Relaxed structures: PbNb6O16

In PbNb6O16, every O atom was replaced by S or Se. Each began in the structure of PbNb6O16, and the atoms and the lattice relaxed within its symmetry.

PbNb6O16 (Amm2), unstable to distortion according to a learned potential, relaxed in r2SCAN:
{"group": "Amm2", "cell": {"a": 3.861, "b": 10.39, "c": 14.903}, "sites": [["Nb", "2b", 0.5, 0, 0.5939], ["Nb", "2b", 0.5, 0, 0.8072], ["Nb", "4e", 0.5, 0.1827, 0.1647], ["Nb", "4e", 0.5, 0.1868, 0.4173], ["O", "2a", 0, 0, 0.6034], ["O", "2a", 0, 0, 0.8234], ["O", "2b", 0.5, 0, 0.117], ["O", "2b", 0.5, 0, 0.4581], ["O", "4d", 0, 0.174, 0.1418], ["O", "4d", 0, 0.185, 0.4126], ["O", "4e", 0.5, 0.1236, 0.7109], ["O", "4e", 0.5, 0.128, 0.9134], ["O", "4e", 0.5, 0.1494, 0.2859], ["O", "4e", 0.5, 0.1927, 0.5541], ["Pb", "2a", 0, 0, 0.0008]]}

PbNb6S16 (Amm2), unstable to distortion according to a learned potential, relaxed in PBEsol:
{"group": "Amm2", "cell": {"a": 4.695, "b": 12.599, "c": 17.108}, "sites": [["Nb", "2b", 0.5, 0, 0.6062], ["Nb", "2b", 0.5, 0, 0.8106], ["Nb", "4e", 0.5, 0.176, 0.1595], ["Nb", "4e", 0.5, 0.1903, 0.4127], ["Pb", "2a", 0, 0, 0.9977], ["S", "2a", 0, 0, 0.6088], ["S", "2a", 0, 0, 0.825], ["S", "2b", 0.5, 0, 0.114], ["S", "2b", 0.5, 0, 0.4603], ["S", "4d", 0, 0.1817, 0.124], ["S", "4d", 0, 0.196, 0.4032], ["S", "4e", 0.5, 0.1087, 0.2824], ["S", "4e", 0.5, 0.1219, 0.9336], ["S", "4e", 0.5, 0.1386, 0.7209], ["S", "4e", 0.5, 0.1829, 0.5547]]}

PbNb6Se16 (Amm2), unstable to distortion according to a learned potential, relaxed in PBEsol:
{"group": "Amm2", "cell": {"a": 4.898, "b": 13.17, "c": 18.098}, "sites": [["Nb", "2b", 0.5, 0, 0.6086], ["Nb", "2b", 0.5, 0, 0.811], ["Nb", "4e", 0.5, 0.1768, 0.1618], ["Nb", "4e", 0.5, 0.1899, 0.4142], ["Pb", "2a", 0, 0, 0.9955], ["Se", "2a", 0, 0, 0.6113], ["Se", "2a", 0, 0, 0.8198], ["Se", "2b", 0.5, 0, 0.1156], ["Se", "2b", 0.5, 0, 0.463], ["Se", "4d", 0, 0.1779, 0.1134], ["Se", "4d", 0, 0.1954, 0.4048], ["Se", "4e", 0.5, 0.1091, 0.2841], ["Se", "4e", 0.5, 0.1201, 0.934], ["Se", "4e", 0.5, 0.1422, 0.7216], ["Se", "4e", 0.5, 0.1848, 0.5561]]}
